Relaxed structures: In3Ga2P2As3

In In3Ga2P2As3, every Ga atom was replaced by B or Al. Each began in the structure of In3Ga2P2As3, and the atoms and the lattice relaxed within its symmetry.

In3Ga2P2As3 (R3m), relaxed in LDA (SIESTA):
{"group": "R3m", "cell": {"a": 4.11, "c": 50.42}, "sites": [["As", "3a", 0, 0, 0.2037], ["As", "3a", 0, 0, 0.3981], ["As", "3a", 0, 0, 0.6008], ["Ga", "3a", 0, 0, 0.5522], ["Ga", "3a", 0, 0, 0.9493], ["In", "3a", 0, 0, 0.1516], ["In", "3a", 0, 0, 0.3464], ["In", "3a", 0, 0, 0.7509], ["P", "3a", 0, 0, 0.8011], ["P", "3a", 0, 0, 0.9959]]}

In3B2P2As3 (R3m), relaxed in PBEsol (VASP):
{"group": "R3m", "cell": {"a": 3.863, "c": 48.731}, "sites": [["As", "3a", 0, 0, 0.212], ["As", "3a", 0, 0, 0.394], ["As", "3a", 0, 0, 0.6], ["B", "3a", 0, 0, 0.5576], ["B", "3a", 0, 0, 0.9463], ["In", "3a", 0, 0, 0.1581], ["In", "3a", 0, 0, 0.341], ["In", "3a", 0, 0, 0.7519], ["P", "3a", 0, 0, 0.803], ["P", "3a", 0, 0, 0.9862]]}

In3B2P2As3 (R3m), relaxed in LDA (SIESTA):
{"group": "R3m", "cell": {"a": 3.857, "c": 48.53}, "sites": [["As", "3a", 0, 0, 0.2118], ["As", "3a", 0, 0, 0.3941], ["As", "3a", 0, 0, 0.6001], ["B", "3a", 0, 0, 0.5575], ["B", "3a", 0, 0, 0.9463], ["In", "3a", 0, 0, 0.1579], ["In", "3a", 0, 0, 0.3411], ["In", "3a", 0, 0, 0.7517], ["P", "3a", 0, 0, 0.803], ["P", "3a", 0, 0, 0.9865]]}

In3Al2P2As3 (R3m), relaxed in r2SCAN (VASP):
{"group": "R3m", "cell": {"a": 4.138, "c": 50.734}, "sites": [["Al", "3a", 0, 0, 0.0508], ["Al", "3a", 0, 0, 0.4478], ["As", "3a", 0, 0, 0.3992], ["As", "3a", 0, 0, 0.6019], ["As", "3a", 0, 0, 0.796], ["In", "3a", 0, 0, 0.2491], ["In", "3a", 0, 0, 0.6537], ["In", "3a", 0, 0, 0.8483], ["P", "3a", 0, 0, 0.0043], ["P", "3a", 0, 0, 0.1989]]}

In3Al2P2As3 (R3m), relaxed in PBEsol (VASP):
{"group": "R3m", "cell": {"a": 4.13, "c": 50.594}, "sites": [["Al", "3a", 0, 0, 0.0507], ["Al", "3a", 0, 0, 0.4479], ["As", "3a", 0, 0, 0.3992], ["As", "3a", 0, 0, 0.6019], ["As", "3a", 0, 0, 0.7962], ["In", "3a", 0, 0, 0.2491], ["In", "3a", 0, 0, 0.6537], ["In", "3a", 0, 0, 0.8484], ["P", "3a", 0, 0, 0.0041], ["P", "3a", 0, 0, 0.1989]]}

In3Al2P2As3 (R3m), relaxed in LDA (SIESTA):
{"group": "R3m", "cell": {"a": 4.113, "c": 50.384}, "sites": [["Al", "3a", 0, 0, 0.5521], ["Al", "3a", 0, 0, 0.9492], ["As", "3a", 0, 0, 0.2038], ["As", "3a", 0, 0, 0.3982], ["As", "3a", 0, 0, 0.6008], ["In", "3a", 0, 0, 0.1517], ["In", "3a", 0, 0, 0.3464], ["In", "3a", 0, 0, 0.7509], ["P", "3a", 0, 0, 0.8011], ["P", "3a", 0, 0, 0.9959]]}

In3Al2P2As3 (R3m), held on the lattice of In3Ga2P2As3, relaxed in r2SCAN (VASP):
{"group": "R3m", "cell": {"a": 4.137, "c": 50.784}, "sites": [["Al", "3a", 0, 0, 0.5522], ["Al", "3a", 0, 0, 0.9493], ["As", "3a", 0, 0, 0.2039], ["As", "3a", 0, 0, 0.3981], ["As", "3a", 0, 0, 0.6008], ["In", "3a", 0, 0, 0.1517], ["In", "3a", 0, 0, 0.3463], ["In", "3a", 0, 0, 0.7509], ["P", "3a", 0, 0, 0.8011], ["P", "3a", 0, 0, 0.9957]]}

In3Al2P2As3 (R3m), held on the lattice of In3Ga2P2As3, relaxed in PBEsol (VASP):
{"group": "R3m", "cell": {"a": 4.125, "c": 50.624}, "sites": [["Al", "3a", 0, 0, 0.5521], ["Al", "3a", 0, 0, 0.9493], ["As", "3a", 0, 0, 0.2037], ["As", "3a", 0, 0, 0.3981], ["As", "3a", 0, 0, 0.6008], ["In", "3a", 0, 0, 0.1516], ["In", "3a", 0, 0, 0.3464], ["In", "3a", 0, 0, 0.751], ["P", "3a", 0, 0, 0.8011], ["P", "3a", 0, 0, 0.9959]]}

In3Al2P2As3 (R3m), held on the lattice of In3Ga2P2As3, relaxed in LDA (SIESTA):
{"group": "R3m", "cell": {"a": 4.11, "c": 50.419}, "sites": [["Al", "3a", 0, 0, 0.5521], ["Al", "3a", 0, 0, 0.9492], ["As", "3a", 0, 0, 0.2038], ["As", "3a", 0, 0, 0.3981], ["As", "3a", 0, 0, 0.6008], ["In", "3a", 0, 0, 0.1517], ["In", "3a", 0, 0, 0.3464], ["In", "3a", 0, 0, 0.7509], ["P", "3a", 0, 0, 0.8011], ["P", "3a", 0, 0, 0.9959]]}
